Relaxed structures: LaPdGa

The amount of In in LaPdGa was varied, by putting it in place of one Pd atom (next to 3 Ga and 6 La) in cells of 27 and 18 atoms. In each cell the atoms and the lattice relaxed.

LaPdGa (P-62m), relaxed in r2SCAN+SOC:
{"group": "P-62m", "cell": {"a": 7.3, "c": 4.23}, "sites": [["Ga", "3g", 0, 0.2272, 0.5], ["La", "3f", 0, 0.5814, 0], ["Pd", "1a", 0, 0, 0], ["Pd", "2d", "1/3", "2/3", 0.5]]}

LaPdGa (P-62m), relaxed in HSE06:
{"group": "P-62m", "cell": {"a": 7.307, "c": 4.24}, "sites": [["Ga", "3g", 0, 0.2281, 0.5], ["La", "3f", 0, 0.5824, 0], ["Pd", "1a", 0, 0, 0], ["Pd", "2d", "1/3", "2/3", 0.5]]}

LaPdGa (P-62m), relaxed in HISS:
{"group": "P-62m", "cell": {"a": 7.305, "c": 4.244}, "sites": [["Ga", "3g", 0, 0.2259, 0.5], ["La", "3f", 0, 0.5825, 0], ["Pd", "1a", 0, 0, 0], ["Pd", "2d", "1/3", "2/3", 0.5]]}

In substituting for Pd (next to 3 Ga and 6 La) in LaPdGa (P-62m), 11.1% In, relaxed in r2SCAN:
{"group": "R3", "cell": {"a": 12.693, "c": 12.862}, "sites": [["Ga", "9b", 0.0696, 0.4824, 0.8304], ["Ga", "9b", 0.0742, 0.258, 0.8343], ["Ga", "9b", 0.076, 0.2569, 0.5027], ["In", "3a", 0, 0, 0.4999], ["La", "9b", 0.1894, 0.7217, 0.3458], ["La", "9b", 0.1916, 0.723, 0.9867], ["La", "9b", 0.1947, 0.1387, 0.0003], ["Pd", "3a", 0, 0, 0.1608], ["Pd", "3a", 0, 0, 0.838], ["Pd", "9b", 0.0024, 0.3339, 0.3336], ["Pd", "9b", 0.0093, 0.6679, 0.1666]]}

In substituting for Pd (next to 3 Ga and 6 La) in LaPdGa (P-62m), 11.1% In, relaxed in PBEsol:
{"group": "R3", "cell": {"a": 12.489, "c": 12.792}, "sites": [["Ga", "9b", 0.0719, 0.4853, 0.4974], ["Ga", "9b", 0.0756, 0.4865, 0.8358], ["Ga", "9b", 0.0763, 0.2565, 0.5009], ["In", "3a", 0, 0, 0.1665], ["La", "9b", 0.189, 0.7213, 0.0111], ["La", "9b", 0.1904, 0.7219, 0.6548], ["La", "9b", 0.1941, 0.1389, 0.6669], ["Pd", "3a", 0, 0, 0.5034], ["Pd", "3a", 0, 0, 0.8289], ["Pd", "9b", 0.0018, 0.3336, 0.0003], ["Pd", "9b", 0.0071, 0.6675, 0.8332]]}

In substituting for Pd (next to 3 Ga and 6 La) in LaPdGa (P-62m), 11.1% In, relaxed in r2SCAN+SOC:
{"group": "R3", "cell": {"a": 12.692, "c": 12.856}, "sites": [["Ga", "9b", 0.0697, 0.4825, 0.4971], ["Ga", "9b", 0.0742, 0.2579, 0.5009], ["Ga", "9b", 0.0761, 0.257, 0.1693], ["In", "3a", 0, 0, 0.1666], ["La", "9b", 0.1894, 0.7217, 0.0124], ["La", "9b", 0.1916, 0.7231, 0.6535], ["La", "9b", 0.1947, 0.1387, 0.667], ["Pd", "3a", 0, 0, 0.5047], ["Pd", "3a", 0, 0, 0.8275], ["Pd", "9b", 0.0024, 0.334, 0.0003], ["Pd", "9b", 0.0092, 0.6679, 0.8333]]}

In substituting for Pd (next to 3 Ga and 6 La) in LaPdGa (P-62m), 11.1% In, relaxed in HSE06:
{"group": "R3", "cell": {"a": 12.712, "c": 12.872}, "sites": [["Ga", "9b", 0.0701, 0.4832, 0.8302], ["Ga", "9b", 0.0752, 0.2576, 0.8342], ["Ga", "9b", 0.076, 0.2562, 0.503], ["In", "3a", 0, 0, 0.4999], ["La", "9b", 0.19, 0.7225, 0.3459], ["La", "9b", 0.192, 0.7236, 0.9869], ["La", "9b", 0.1949, 0.1379, 0.0003], ["Pd", "3a", 0, 0, 0.1605], ["Pd", "3a", 0, 0, 0.8381], ["Pd", "9b", 0.0022, 0.3337, 0.3335], ["Pd", "9b", 0.0085, 0.6675, 0.1666]]}

In substituting for Pd (next to 3 Ga and 6 La) in LaPdGa (P-62m), 11.1% In, relaxed in HISS:
{"group": "R3", "cell": {"a": 12.708, "c": 12.877}, "sites": [["Ga", "9b", 0.0693, 0.4818, 0.4968], ["Ga", "9b", 0.0745, 0.2584, 0.5009], ["Ga", "9b", 0.075, 0.2558, 0.1696], ["In", "3a", 0, 0, 0.1665], ["La", "9b", 0.1902, 0.7225, 0.0127], ["La", "9b", 0.1924, 0.7238, 0.6535], ["La", "9b", 0.1952, 0.1381, 0.6669], ["Pd", "3a", 0, 0, 0.5052], ["Pd", "3a", 0, 0, 0.8266], ["Pd", "9b", 0.0024, 0.3338, 0.0002], ["Pd", "9b", 0.0095, 0.6676, 0.8333]]}

In substituting for Pd (next to 3 Ga and 6 La) in LaPdGa (P-62m), 16.7% In, relaxed in r2SCAN:
{"group": "P-6", "cell": {"a": 7.31, "c": 8.69}, "sites": [["Ga", "3j", 0.0176, 0.2374, 0], ["Ga", "3k", 0.2257, 0.0051, 0.5], ["In", "1e", "2/3", "1/3", 0], ["La", "6l", 0.0075, 0.5879, 0.2621], ["Pd", "1c", "1/3", "2/3", 0], ["Pd", "1d", "1/3", "2/3", 0.5], ["Pd", "1f", "2/3", "1/3", 0.5], ["Pd", "2g", 0, 0, 0.2469]]}

In substituting for Pd (next to 3 Ga and 6 La) in LaPdGa (P-62m), 16.7% In, relaxed in PBEsol:
{"group": "P-6", "cell": {"a": 7.183, "c": 8.661}, "sites": [["Ga", "3j", 0.019, 0.2395, 0], ["Ga", "3k", 0.2297, 0.005, 0.5], ["In", "1e", "2/3", "1/3", 0], ["La", "6l", 0.0078, 0.5863, 0.2615], ["Pd", "1c", "1/3", "2/3", 0], ["Pd", "1d", "1/3", "2/3", 0.5], ["Pd", "1f", "2/3", "1/3", 0.5], ["Pd", "2g", 0, 0, 0.2483]]}

In substituting for Pd (next to 3 Ga and 6 La) in LaPdGa (P-62m), 16.7% In, relaxed in r2SCAN+SOC:
{"group": "P-6", "cell": {"a": 7.31, "c": 8.685}, "sites": [["Ga", "3j", 0.0176, 0.2376, 0], ["Ga", "3k", 0.2258, 0.0051, 0.5], ["In", "1e", "2/3", "1/3", 0], ["La", "6l", 0.0074, 0.5879, 0.262], ["Pd", "1c", "1/3", "2/3", 0], ["Pd", "1d", "1/3", "2/3", 0.5], ["Pd", "1f", "2/3", "1/3", 0.5], ["Pd", "2g", 0, 0, 0.2469]]}

In substituting for Pd (next to 3 Ga and 6 La) in LaPdGa (P-62m), 16.7% In, relaxed in HSE06:
{"group": "P-6", "cell": {"a": 7.326, "c": 8.688}, "sites": [["Ga", "3j", 0.0174, 0.2391, 0], ["Ga", "3k", 0.2268, 0.0048, 0.5], ["In", "1e", "2/3", "1/3", 0], ["La", "6l", 0.0071, 0.589, 0.2622], ["Pd", "1c", "1/3", "2/3", 0], ["Pd", "1d", "1/3", "2/3", 0.5], ["Pd", "1f", "2/3", "1/3", 0.5], ["Pd", "2g", 0, 0, 0.2469]]}

In substituting for Pd (next to 3 Ga and 6 La) in LaPdGa (P-62m), 16.7% In, relaxed in HISS:
{"group": "P-6", "cell": {"a": 7.327, "c": 8.684}, "sites": [["Ga", "3j", 0.0164, 0.2378, 0], ["Ga", "3k", 0.2247, 0.0046, 0.5], ["In", "1e", "2/3", "1/3", 0], ["La", "6l", 0.0069, 0.5893, 0.2618], ["Pd", "1c", "1/3", "2/3", 0], ["Pd", "1d", "1/3", "2/3", 0.5], ["Pd", "1f", "2/3", "1/3", 0.5], ["Pd", "2g", 0, 0, 0.2463]]}
